Trigonal AuSbPBr from first principles

AuSbPBr was derived from AuSbAsCl (P3m1; itself made from ZnS by substitution) by replacing As by P, then replacing Cl by Br.

Method
Structure relaxed by PBE+D3(BJ) in the program VASP.

Computing times, on virtual CPUs of a shared server
Method | k-points | One run
PBE+D3(BJ) (VASP) | 11×11×2 | 3 min on 1 CPU
One run is the wall time to compute the 8-atom cell from scratch, at fixed geometry with those k-points, plus any analysis of its bands, orbitals and charges, which differs between methods.

A machine-learned potential finds that this structure, once disturbed, distorts and gains at least 117 meV per atom. The density of states is a broadened average over interpolated bands, and can be 20% or more from the value at the Fermi level itself. The formation energy's elemental references include the Br2 molecule and orthorhombic P.

Structure
The crystal is trigonal (P3m1). Its primitive cell in extended XYZ format, in Å:
8
Lattice="3.6377 0 0 -1.8188 3.1503 0 0 0 17.6855" pbc="T T T"
Br 0 2.1 12.34
Br 0 2.1 2.436
P 0 0 16.367
P 1.819 1.05 7.441
Sb 1.819 1.05 4.826
Sb 0 2.1 8.943
Au 0 0 14.156
Au 0 2.1 17.496

Properties
Property | PBE+D3(BJ)
Formation energy (eV/atom) | 0.036
Volume per atom (Å³) | 25.33
Density of states at E_F (states/eV per atom) | 0.38

It has no band gap in PBE+D3(BJ).

Stability
In PBE+D3(BJ) it is unstable against its elements.